Relaxed structures: Sr2MgAu3Al4

One point defect at a time was put into Sr2MgAu3Al4: Al vacancy (site 2 of 3); Au-on-Al antisite (site 2 of 3). The perfect cell has 30 atoms. Its lattice was held, and the atoms relaxed.

A neutral Al vacancy (site 2 of 3) in Sr2MgAu3Al4 (P-4m2), 30-atom cell, relaxed in r2SCAN:
{"group": "C222", "cell": {"a": 6.281, "b": 18.843, "c": 11.052}, "sites": [["Al", "2c", 0, 0.5, 0.5], ["Al", "4h", 0, 0.1719, 0.5], ["Al", "4h", 0, 0.3259, 0.5], ["Al", "4k", 0.25, 0.25, 0.1305], ["Al", "8l", 0.2494, 0.0793, 0.8506], ["Au", "2b", 0, 0.5, 0], ["Au", "4g", 0, 0.162, 0], ["Au", "4k", 0.25, 0.25, 0.3638], ["Au", "8l", 0.2437, 0.4122, 0.618], ["Mg", "2a", 0, 0, 0], ["Mg", "4g", 0, 0.3433, 0], ["Sr", "4k", 0.25, 0.25, 0.755], ["Sr", "8l", 0.2435, 0.0826, 0.2666]]}

A neutral Al vacancy (site 2 of 3) in Sr2MgAu3Al4 (P-4m2), 30-atom cell, relaxed in PBEsol:
{"group": "C222", "cell": {"a": 6.23, "b": 18.689, "c": 11.019}, "sites": [["Al", "2c", 0, 0.5, 0.5], ["Al", "4h", 0, 0.1712, 0.5], ["Al", "4h", 0, 0.3271, 0.5], ["Al", "4k", 0.25, 0.25, 0.1328], ["Al", "8l", 0.2489, 0.0797, 0.8502], ["Au", "2b", 0, 0.5, 0], ["Au", "4g", 0, 0.1625, 0], ["Au", "4k", 0.25, 0.25, 0.3647], ["Au", "8l", 0.2465, 0.4133, 0.6183], ["Mg", "2a", 0, 0, 0], ["Mg", "4g", 0, 0.3421, 0], ["Sr", "4k", 0.25, 0.25, 0.7528], ["Sr", "8l", 0.2446, 0.0825, 0.2663]]}

A neutral Au-on-Al antisite (site 2 of 3) in Sr2MgAu3Al4 (P-4m2), 30-atom cell, relaxed in r2SCAN:
{"group": "C222", "cell": {"a": 6.281, "b": 18.843, "c": 11.052}, "sites": [["Al", "2c", 0, 0.5, 0.5], ["Al", "4h", 0, 0.1662, 0.5], ["Al", "4h", 0, 0.3287, 0.5], ["Al", "4k", 0.25, 0.25, 0.1421], ["Al", "8l", 0.2467, 0.4172, 0.8595], ["Au", "2b", 0, 0.5, 0], ["Au", "2d", 0, 0, 0.5], ["Au", "4g", 0, 0.1667, 0], ["Au", "4k", 0.25, 0.25, 0.373], ["Au", "8l", 0.2317, 0.4109, 0.6291], ["Mg", "2a", 0, 0, 0], ["Mg", "4g", 0, 0.333, 0], ["Sr", "4k", 0.25, 0.25, 0.7475], ["Sr", "8l", 0.2433, 0.0823, 0.2593]]}

A neutral Au-on-Al antisite (site 2 of 3) in Sr2MgAu3Al4 (P-4m2), 30-atom cell, relaxed in PBEsol:
{"group": "C222", "cell": {"a": 6.23, "b": 18.689, "c": 11.019}, "sites": [["Al", "2c", 0, 0.5, 0.5], ["Al", "4h", 0, 0.1634, 0.5], ["Al", "4h", 0, 0.3306, 0.5], ["Al", "4k", 0.25, 0.25, 0.146], ["Al", "8l", 0.2462, 0.4163, 0.8606], ["Au", "2b", 0, 0.5, 0], ["Au", "2d", 0, 0, 0.5], ["Au", "4g", 0, 0.1675, 0], ["Au", "4k", 0.25, 0.25, 0.3758], ["Au", "8l", 0.232, 0.4121, 0.6316], ["Mg", "2a", 0, 0, 0], ["Mg", "4g", 0, 0.3305, 0], ["Sr", "4k", 0.25, 0.25, 0.7444], ["Sr", "8l", 0.2433, 0.0819, 0.2586]]}
